Relaxed structures: Sn

The crystal structure of Sn was changed from I4/mmm to fcc or hcp. The composition was held, and the atoms and the lattice relaxed within each structure's symmetry.

Sn (I4/mmm), relaxed in PBEsol (GPAW):
{"group": "I4/mmm", "cell": {"a": 3.905, "c": 3.416}, "sites": [["Sn", "2a", 0, 0, 0]]}

Sn (I4/mmm), relaxed in AM05 (VASP):
{"group": "I4/mmm", "cell": {"a": 3.905, "c": 3.425}, "sites": [["Sn", "2a", 0, 0, 0]]}

Sn (P63/mmc), relaxed in AM05 (VASP):
{"group": "P6_3/mmc", "cell": {"a": 3.368, "c": 5.326}, "sites": [["Sn", "2c", "1/3", "2/3", 0.25]]}

Sn (P63/mmc), relaxed in LDA (CP2K):
{"group": "P6_3/mmc", "cell": {"a": 3.354, "c": 5.285}, "sites": [["Sn", "2c", "1/3", "2/3", 0.25]]}
